Relaxed structures: ZrWN2

In ZrWN2, every Zr atom was replaced by Ti, Mo or Hf. Each began in the structure of ZrWN2, and the atoms and the lattice relaxed within its symmetry.

ZrWN2 (P-6m2), relaxed in r2SCAN+SOC:
{"group": "P-6m2", "cell": {"a": 3.652, "c": 4.421}, "sites": [["N", "1c", "1/3", "2/3", 0], ["N", "1f", "2/3", "1/3", 0.5], ["W", "1d", "1/3", "2/3", 0.5], ["Zr", "1e", "2/3", "1/3", 0]]}

TiWN2 (P-6m2), relaxed in r2SCAN:
{"group": "P-6m2", "cell": {"a": 3.525, "c": 4.22}, "sites": [["N", "1c", "1/3", "2/3", 0], ["N", "1f", "2/3", "1/3", 0.5], ["Ti", "1e", "2/3", "1/3", 0], ["W", "1d", "1/3", "2/3", 0.5]]}

TiWN2 (P-6m2), relaxed in PBEsol:
{"group": "P-6m2", "cell": {"a": 3.512, "c": 4.188}, "sites": [["N", "1c", "1/3", "2/3", 0], ["N", "1f", "2/3", "1/3", 0.5], ["Ti", "1e", "2/3", "1/3", 0], ["W", "1d", "1/3", "2/3", 0.5]]}

TiWN2 (P-6m2), relaxed in r2SCAN+SOC:
{"group": "P-6m2", "cell": {"a": 3.526, "c": 4.217}, "sites": [["N", "1c", "1/3", "2/3", 0], ["N", "1f", "2/3", "1/3", 0.5], ["Ti", "1e", "2/3", "1/3", 0], ["W", "1d", "1/3", "2/3", 0.5]]}

MoWN2 (P-6m2), unstable to distortion according to a learned potential, relaxed in r2SCAN:
{"group": "P-6m2", "cell": {"a": 3.533, "c": 4.316}, "sites": [["Mo", "1e", "2/3", "1/3", 0], ["N", "1c", "1/3", "2/3", 0], ["N", "1f", "2/3", "1/3", 0.5], ["W", "1d", "1/3", "2/3", 0.5]]}

MoWN2 (P-6m2), unstable to distortion according to a learned potential, relaxed in PBEsol:
{"group": "P-6m2", "cell": {"a": 3.52, "c": 4.281}, "sites": [["Mo", "1e", "2/3", "1/3", 0], ["N", "1c", "1/3", "2/3", 0], ["N", "1f", "2/3", "1/3", 0.5], ["W", "1d", "1/3", "2/3", 0.5]]}

MoWN2 (P-6m2), unstable to distortion according to a learned potential, relaxed in r2SCAN+SOC:
{"group": "P-6m2", "cell": {"a": 3.536, "c": 4.312}, "sites": [["Mo", "1e", "2/3", "1/3", 0], ["N", "1c", "1/3", "2/3", 0], ["N", "1f", "2/3", "1/3", 0.5], ["W", "1d", "1/3", "2/3", 0.5]]}

HfWN2 (P-6m2), relaxed in r2SCAN:
{"group": "P-6m2", "cell": {"a": 3.631, "c": 4.398}, "sites": [["Hf", "1e", "2/3", "1/3", 0], ["N", "1c", "1/3", "2/3", 0], ["N", "1f", "2/3", "1/3", 0.5], ["W", "1d", "1/3", "2/3", 0.5]]}

HfWN2 (P-6m2), relaxed in PBEsol:
{"group": "P-6m2", "cell": {"a": 3.62, "c": 4.357}, "sites": [["Hf", "1e", "2/3", "1/3", 0], ["N", "1c", "1/3", "2/3", 0], ["N", "1f", "2/3", "1/3", 0.5], ["W", "1d", "1/3", "2/3", 0.5]]}

HfWN2 (P-6m2), relaxed in r2SCAN+SOC:
{"group": "P-6m2", "cell": {"a": 3.632, "c": 4.393}, "sites": [["Hf", "1e", "2/3", "1/3", 0], ["N", "1c", "1/3", "2/3", 0], ["N", "1f", "2/3", "1/3", 0.5], ["W", "1d", "1/3", "2/3", 0.5]]}

MoWN2 (P-6m2), held on the lattice of ZrWN2, relaxed in r2SCAN:
{"group": "P-6m2", "cell": {"a": 3.65, "c": 4.424}, "sites": [["Mo", "1e", "2/3", "1/3", 0], ["N", "1c", "1/3", "2/3", 0], ["N", "1f", "2/3", "1/3", 0.5], ["W", "1d", "1/3", "2/3", 0.5]]}

MoWN2 (P-6m2), held on the lattice of ZrWN2, relaxed in PBEsol:
{"group": "P-6m2", "cell": {"a": 3.636, "c": 4.378}, "sites": [["Mo", "1e", "2/3", "1/3", 0], ["N", "1c", "1/3", "2/3", 0], ["N", "1f", "2/3", "1/3", 0.5], ["W", "1d", "1/3", "2/3", 0.5]]}

MoWN2 (P-6m2), held on the lattice of ZrWN2, relaxed in r2SCAN+SOC:
{"group": "P-6m2", "cell": {"a": 3.652, "c": 4.421}, "sites": [["Mo", "1e", "2/3", "1/3", 0], ["N", "1c", "1/3", "2/3", 0], ["N", "1f", "2/3", "1/3", 0.5], ["W", "1d", "1/3", "2/3", 0.5]]}
